Computed properties of Pt3NiCu8 (Pmmm)

The starting structure is that of PtCu3 (Pm-3m), with 1/9 of the Cu replaced by Ni in one ordered arrangement.

Method
We optimised the atoms and lattice with plane-wave PBEsol in VASP, keeping the symmetry. We then ran r2SCAN (VASP) on the result. For comparison we relaxed it with the machine-learned potential SevenNet-l3i5.

Computing times, on virtual CPUs of a shared server
Method | k-points | Work | Runs | Total CPU time
PBEsol (VASP) | 6×6×6 or 9×9×3 | 3 cells of 12 to 24 atoms, relaxed | 15 | 9.1 h
r2SCAN (VASP) | 9×9×3 | 2 cells of 12 atoms, fixed geometry | 8 | 3.5 h
SevenNet-l3i5 | n/a | 3 cells of 12 to 24 atoms, relaxed, some with phonons and elastic constants | 58 | 1.4 min
This crystal was computed as one of a series. A total includes any relaxation, mostly from another method's geometry, and further runs for band edges, spin states, other properties or references, whose cells and meshes can differ.

The properties listed below are for a state with no moment on Ni. The density of states is a broadened average over interpolated bands, and can be 20% or more from the value at the Fermi level itself.

Properties
Formation energy (eV/atom): PBEsol gives −0.110, SevenNet-l3i5 gives −0.147
Bulk modulus (GPa): SevenNet-l3i5 gives 172
Density of states within 0.4 eV of E_F (states/eV per atom): PBEsol gives 0.60, r2SCAN gives 0.54

Stability
At 0 K, SevenNet-l3i5 finds no imaginary vibration in a supercell of 48 atoms.

Structure
data_Pt3NiCu8
_symmetry_space_group_name_H-M 'Pmmm'
_symmetry_Int_Tables_number 47
_cell_length_a 3.659
_cell_length_b 3.67
_cell_length_c 10.961
_cell_angle_alpha 90
_cell_angle_beta 90
_cell_angle_gamma 90
loop_
_atom_site_label
_atom_site_fract_x
_atom_site_fract_y
_atom_site_fract_z
Ni1 0.5 0 0.5
Cu1 0.5 0 0.1671
Cu2 0.5 0.5 0.3356
Cu3 0 0.5 0.1675
Cu4 0.5 0.5 0
Cu5 0 0.5 0.5
Pt1 0 0 0.3348
Pt2 0 0 0